CsIrSe2 (R-3m)

CsIrSe2 was derived from CsIrS2 (R-3m) by replacing S by Se.

We optimised the atoms and lattice with plane-wave r2SCAN in our DFT code, keeping the symmetry. We then ran the hybrid HSE06 (VASP) and RPA@r2SCAN (VASP) on the result. For comparison we relaxed it with PBEsol (our DFT code).

Computing times, on virtual CPUs of a shared AMD EPYC server
Method | k-points | One run
r2SCAN (our DFT code) | 8×8×8 | 44 s on 1 CPU
PBEsol (our DFT code) | 8×8×8 | 34 s on 1 CPU
MGGAC (VASP) | 8×8×8 | not given
mBJ (VASP) | 8×8×8 | not given
HSE06 (VASP) | 5×5×5 | not given
DD-RSH-CAM (our DFT code) | 5×5×5 | 35 s on 2 CPUs
RPA@r2SCAN (VASP) | n/a | not given
One run is the wall time to compute the 4-atom cell from scratch, at fixed geometry with those k-points, plus any analysis of its bands, orbitals and charges, which differs between methods. One run of DD-RSH-CAM (our DFT code) leaves out the run for its permittivity. The RPA's time for a cell covers about twenty starts of its program, on the primitive cell and several k-meshes, which count as one run.

Spin-orbit coupling is left out of the properties listed below, though the crystal holds Ir. The RPA's numerical error is about 5 meV per atom in a crystal with a clear gap and 15 in one without, or at times three times that, so it doesn't resolve smaller differences.

The crystal is trigonal, R-3m (No. 166, hexagonal axes), with a = 3.927 Å, c = 22.922 Å. Its sites are Se 6c (0, 0, 0.2173); Cs 3a (0, 0, 0); Ir 3b (0, 0, 1/2). Ir has 6 Se at 2.55 Å.

Property | Method and value
Band gap (eV) | r2SCAN gives 1.26, HSE06 gives 1.94, PBEsol gives 0.90
Formation energy (eV/atom) | r2SCAN gives −0.724, PBEsol gives −0.616, RPA@r2SCAN gives −0.727
Volume per atom (Å³) | r2SCAN gives 25.51, PBEsol gives 24.62
Mean static permittivity | r2SCAN gives 11.7
Bulk modulus (GPa) | PBEsol gives 64
Harmonic-mean electron mass (m_e) | r2SCAN gives 0.335, PBEsol gives 0.288
Harmonic-mean hole mass (m_e) | r2SCAN gives 0.70, PBEsol gives 0.62
Long-wavelength refractive index | r2SCAN gives 3.04
Shear modulus (GPa) | PBEsol gives 36
Debye temperature from elasticity (K) | PBEsol gives 238
Highest TO phonon at Γ (cm⁻¹) | r2SCAN gives 213, PBEsol gives 218

In r2SCAN the gap is indirect; the valence edge is mainly Ir d and Se p.

At 0 K, r2SCAN finds no imaginary vibration at the zone centre.